Relaxed structures: Ge4Zn2O4Br3Cl

Hydrostatic pressure was applied to Ge4Zn2O4Br3Cl. The atoms and the lattice relaxed at each pressure.

Ge4Zn2O4Br3Cl (P1), at 2 GPa, relaxed in r2SCAN+rVV10 (VASP):
14
Lattice="5.7566 1.7395 -0.0765 -1.496 -1.7394 -6.0681 -0.0002 6.9587 -0.0002" pbc="T T T"
Zn 4.263 0.019 -6.112
Zn 4.255 3.459 -6.124
O 0.514 1.732 -5.717
O 0.525 5.226 -5.703
Ge 1.258 0.002 -4.789
Ge 1.26 3.479 -4.797
Cl 3.905 1.742 -4.423
Br 3.882 5.217 -4.275
Br 0.368 1.732 -1.86
Br 0.374 5.225 -1.843
Ge 2.996 3.472 -1.346
Ge 3.006 6.969 -1.342
O 3.743 1.743 -0.407
O 3.733 5.214 -0.422

Ge4Zn2O4Br3Cl (P1), at 2 GPa, relaxed in rev-vdW-DF2 (VASP):
14
Lattice="5.7323 1.7655 -0.0538 -1.5138 -1.7646 -6.0702 0 7.0619 -0.0009" pbc="T T T"
Zn 4.219 0.026 -6.085
Zn 4.21 3.506 -6.102
O 0.471 1.756 -5.7
O 0.483 5.306 -5.687
Ge 1.231 0.004 -4.76
Ge 1.231 3.535 -4.77
Cl 3.822 1.768 -4.366
Br 3.81 5.294 -4.225
Br 0.407 1.758 -1.892
Br 0.411 5.302 -1.874
Ge 2.978 3.52 -1.356
Ge 2.995 7.071 -1.355
O 3.745 1.769 -0.405
O 3.733 5.292 -0.421

Ge4Zn2O4Br3Cl (P1), at 2 GPa, relaxed in BEEF-vdW (VASP):
14
Lattice="5.866 1.7899 0.0202 -1.6303 -1.7876 -6.3143 0.0009 7.1566 -0.002" pbc="T T T"
Zn 4.234 0.023 -6.262
Zn 4.229 3.563 -6.267
O 0.402 1.785 -5.923
O 0.411 5.374 -5.912
Ge 1.156 0.003 -4.975
Ge 1.161 3.585 -4.98
Cl 3.842 1.794 -4.546
Br 3.821 5.371 -4.375
Br 0.422 1.787 -1.908
Br 0.417 5.373 -1.888
Ge 3.065 3.562 -1.308
Ge 3.08 7.152 -1.309
O 3.822 5.371 -0.362
O 3.829 1.794 -0.35

Ge4Zn2O4Br3Cl (P1), at 4 GPa, relaxed in r2SCAN+rVV10 (VASP):
14
Lattice="5.6962 1.7309 -0.0985 -1.4545 -1.73 -5.9182 -0.0006 6.9254 -0.0015" pbc="T T T"
Zn 4.244 0.02 -5.978
Zn 4.235 3.441 -5.999
O 0.534 1.723 -5.571
O 0.546 5.204 -5.556
Ge 1.282 3.466 -4.659
Ge 1.28 0.008 -4.647
Cl 3.879 1.735 -4.291
Br 3.857 5.191 -4.158
Br 0.369 1.721 -1.85
Br 0.38 5.202 -1.839
Ge 2.957 3.45 -1.363
Ge 2.966 6.937 -1.359
O 3.707 1.736 -0.428
O 3.694 5.189 -0.447

Ge4Zn2O4Br3Cl (P1), at 4 GPa, relaxed in rev-vdW-DF2 (VASP):
14
Lattice="5.6765 1.7558 -0.0862 -1.4619 -1.7558 -5.9087 0.0002 7.0228 0" pbc="T T T"
Zn 4.218 0.03 -5.955
Zn 4.206 3.483 -5.969
O 0.506 1.743 -5.543
O 0.52 5.279 -5.53
Ge 1.271 0.001 -4.612
Ge 1.267 3.51 -4.623
Cl 3.813 1.758 -4.231
Br 3.808 5.265 -4.113
Br 0.401 1.747 -1.879
Br 0.408 5.274 -1.861
Ge 2.939 3.501 -1.378
Ge 2.958 7.035 -1.375
O 3.695 5.26 -0.451
O 3.71 1.762 -0.436

Ge4Zn2O4Br3Cl (P1), at 4 GPa, relaxed in BEEF-vdW (VASP):
14
Lattice="5.7919 1.7775 -0.0373 -1.5459 -1.7751 -6.0855 0.0003 7.1087 -0.0027" pbc="T T T"
Zn 4.247 0.029 -6.082
Zn 4.238 3.536 -6.106
O 0.461 1.769 -5.71
O 0.473 5.344 -5.697
Ge 1.224 0.005 -4.77
Ge 1.227 3.558 -4.779
Cl 3.846 1.785 -4.361
Br 3.839 5.333 -4.22
Br 0.408 1.772 -1.896
Br 0.411 5.34 -1.88
Ge 3.012 3.532 -1.346
Ge 3.028 7.107 -1.345
O 3.784 1.784 -0.396
O 3.771 5.332 -0.412

Ge4Zn2O4Br3Cl (P1), at 8 GPa, relaxed in r2SCAN+rVV10 (VASP):
14
Lattice="5.6034 1.7163 -0.1259 -1.3994 -1.716 -5.7186 -0.0007 6.868 -0.0006" pbc="T T T"
Zn 4.21 0.022 -5.795
Zn 4.192 3.399 -5.828
O 0.555 1.704 -5.372
O 0.575 5.166 -5.356
Ge 1.313 0.011 -4.459
Ge 1.304 3.435 -4.474
Cl 3.831 1.72 -4.115
Br 3.816 5.145 -4.011
Br 0.369 1.703 -1.832
Br 0.384 5.16 -1.817
Ge 2.89 3.421 -1.384
Ge 2.91 6.887 -1.378
O 3.651 1.728 -0.46
O 3.629 5.142 -0.48

Ge4Zn2O4Br3Cl (P1), at 8 GPa, relaxed in rev-vdW-DF2 (VASP):
14
Lattice="5.5874 1.7374 -0.1225 -1.3989 -1.7355 -5.7026 -0.0008 6.9525 -0.0024" pbc="T T T"
Zn 4.195 0.033 -5.782
Zn 4.178 3.445 -5.8
O 0.54 1.725 -5.342
O 0.558 5.231 -5.33
Ge 1.31 0.008 -4.423
Ge 1.3 3.479 -4.435
Cl 3.781 1.742 -4.064
Br 3.782 5.213 -3.971
Br 0.391 1.727 -1.857
Br 0.405 5.223 -1.844
Ge 2.879 3.461 -1.404
Ge 2.901 6.966 -1.402
O 3.652 1.747 -0.474
O 3.631 5.205 -0.489

Ge4Zn2O4Br3Cl (P1), at 8 GPa, relaxed in BEEF-vdW (VASP):
14
Lattice="5.69 1.7553 -0.1008 -1.4491 -1.7545 -5.8239 0 7.0218 -0.0007" pbc="T T T"
Zn 4.247 0.032 -5.882
Zn 4.233 3.486 -5.898
O 0.525 1.741 -5.46
O 0.542 5.281 -5.446
Ge 1.299 0.005 -4.534
Ge 1.295 3.509 -4.549
Cl 3.838 1.759 -4.155
Br 3.836 5.265 -4.051
Br 0.391 1.746 -1.871
Br 0.401 5.275 -1.858
Ge 2.94 3.494 -1.39
Ge 2.96 7.035 -1.385
O 3.718 1.764 -0.453
O 3.701 5.258 -0.469
